Relaxed structures: YScIn2N4

In YScIn2N4, every In atom was replaced by Al or Ga. Each began in the structure of YScIn2N4, and the atoms and the lattice relaxed within its symmetry.

YScIn2N4 (P4mm), relaxed in LDA (VASP):
{"group": "P4mm", "cell": {"a": 3.294, "c": 9.161}, "sites": [["In", "1a", 0, 0, 0.5062], ["In", "1b", 0.5, 0.5, 0.7548], ["N", "1a", 0, 0, 0.2367], ["N", "1a", 0, 0, 0.7517], ["N", "1b", 0.5, 0.5, 0.5082], ["N", "1b", 0.5, 0.5, 0.998], ["Sc", "1a", 0, 0, 0.9945], ["Y", "1b", 0.5, 0.5, 0.2499]]}

YScAl2N4 (P4mm), unstable to distortion according to a learned potential, relaxed in LDA (VASP):
{"group": "P4mm", "cell": {"a": 3.174, "c": 8.482}, "sites": [["Al", "1a", 0, 0, 0.512], ["Al", "1b", 0.5, 0.5, 0.7445], ["N", "1a", 0, 0, 0.2691], ["N", "1a", 0, 0, 0.737], ["N", "1b", 0.5, 0.5, 0.5239], ["N", "1b", 0.5, 0.5, 0.9772], ["Sc", "1a", 0, 0, 0.9771], ["Y", "1b", 0.5, 0.5, 0.2592]]}

YScGa2N4 (P4mm), unstable to distortion according to a learned potential, relaxed in LDA (VASP):
{"group": "P4mm", "cell": {"a": 3.238, "c": 8.48}, "sites": [["Ga", "1a", 0, 0, 0.5105], ["Ga", "1b", 0.5, 0.5, 0.7493], ["N", "1a", 0, 0, 0.2548], ["N", "1a", 0, 0, 0.7384], ["N", "1b", 0.5, 0.5, 0.5233], ["N", "1b", 0.5, 0.5, 0.9833], ["Sc", "1a", 0, 0, 0.9798], ["Y", "1b", 0.5, 0.5, 0.2606]]}

YScGa2N4 (P4mm), held on the lattice of YScIn2N4, relaxed in LDA (VASP):
{"group": "P4mm", "cell": {"a": 3.294, "c": 9.16}, "sites": [["Ga", "1a", 0, 0, 0.5338], ["Ga", "1b", 0.5, 0.5, 0.7537], ["N", "1a", 0, 0, 0.2281], ["N", "1a", 0, 0, 0.743], ["N", "1b", 0.5, 0.5, 0.5257], ["N", "1b", 0.5, 0.5, 0.9756], ["Sc", "1a", 0, 0, 0.9828], ["Y", "1b", 0.5, 0.5, 0.2573]]}
